K2Tl3InBr6 (C2)

K2Tl3InBr6 was built from KTl2Br3 (Immm) by replacing 25% of the Tl by In in an ordered pattern.

How was it computed?
The geometry is from r2SCAN (our DFT code, 500 eV cutoff) under symmetry constraints. Single-point runs followed with the hybrid HSE06 (our DFT code). Values from PBEsol (our DFT code) follow a separate relaxation.

Computing times, on virtual CPUs of a shared AMD EPYC server
Method | k-points | One run
r2SCAN (our DFT code) | 4×4×4 | 1.7 min on 1 CPU
PBEsol (our DFT code) | 4×4×4 | 62 s on 1 CPU
revTPSS (VASP) | 4×4×4 | not given
HSE06 (our DFT code) | 2×2×2 | 55 s on 1 CPU
DSH (VASP) | 2×2×2 | not given
One run is the wall time to compute the 12-atom cell from scratch, at fixed geometry with those k-points, plus any analysis of its bands, orbitals and charges, which differs between methods. One run of DSH (VASP) leaves out the run for its permittivity.

Spin-orbit coupling is left out of the properties listed below, though the crystal holds Tl. The formation energy's elemental references include the Br2 molecule.

Where are the atoms?
data_K2Tl3InBr6
_symmetry_space_group_name_H-M 'C2'
_symmetry_Int_Tables_number 5
_cell_length_a 8.132
_cell_length_b 14.167
_cell_length_c 8.133
_cell_angle_alpha 90
_cell_angle_beta 109.5
_cell_angle_gamma 90
loop_
_atom_site_label
_atom_site_fract_x
_atom_site_fract_y
_atom_site_fract_z
K1 0 0.9999 0
K2 0 0.5002 0.5
Br1 0.2516 0.4991 0.2516
Br2 0.25 0.1627 0.2498
Br3 0.2486 0.8375 0.2507
In1 0 0.8342 0.5
Tl1 0 0.3322 0
Tl2 0 0.6668 0
Tl3 0 0.1679 0.5

What does the calculation predict?
Band gap (eV): r2SCAN gives 2.86, HSE06 gives 3.26, PBEsol gives 2.33
Formation energy (eV/atom): r2SCAN gives −1.357, PBEsol gives −1.176
Volume per atom (Å³): r2SCAN gives 36.80, PBEsol gives 35.09
Bulk modulus (GPa): PBEsol gives 19
Mean electronic permittivity: r2SCAN gives 3.88, PBEsol gives 4.43
Shear modulus (GPa): PBEsol gives 7

In r2SCAN the gap is nearly direct in this ordered cell; the valence edge is mainly Br p and In s. The hybrid DSH in the program VASP disagrees on the band gap, giving 4.12 eV.

What is known of its stability?
At 0 K, r2SCAN finds a vibration that is very soft or unstable.